Orthorhombic AlB6As7 from first principles

This crystal was derived from AlB6N7 (Fmm2; itself made from BN by substitution) by replacing N by As.

Structure relaxed by PBE+D3(BJ) in the program VASP.

Computing times, on virtual CPUs of a shared server
Method | k-points | One run
PBE+D3(BJ) (VASP) | 7×7×7 | 3.5 min on 2 CPUs
r2SCAN+rVV10 (VASP) | 7×7×7 | 7.2 min on 6 CPUs
One run is the wall time to compute the 14-atom cell from scratch, at fixed geometry with those k-points, plus any analysis of its bands, orbitals and charges, which differs between methods.

A machine-learned potential finds that this structure, once disturbed, distorts and gains at least 475 meV per atom. The density of states is a broadened average over interpolated bands, and can be 20% or more from the value at the Fermi level itself.

The crystal is orthorhombic (Fmm2). Its primitive cell in extended XYZ format, in Å:
14
Lattice="3.5584 0 2.9863 3.5584 0 -2.9863 0 12.2455 2.9863" pbc="T T T"
B 3.558 5.219 1.693
B 3.558 3.686 -1.284
B 3.558 1.859 1.72
B 3.558 10.386 4.706
B 3.558 8.559 1.702
B 3.558 7.026 4.679
As 3.558 5.346 3.665
As 3.558 3.538 0.674
As 3.558 2.054 -2.336
As 3.558 0 0.995
As 3.558 10.191 0.65
As 3.558 8.708 3.661
As 3.558 6.9 0.679
Al 3.558 0 -1.297

In PBE+D3(BJ) it is unstable against its elements.

Property | PBE+D3(BJ)
Formation energy (eV/atom) | 0.465
Volume per atom (Å³) | 18.59
Density of states within 0.4 eV of E_F (states/eV per atom) | 0.09

It has no band gap in PBE+D3(BJ), and the states at the Fermi level are mainly As p and B p.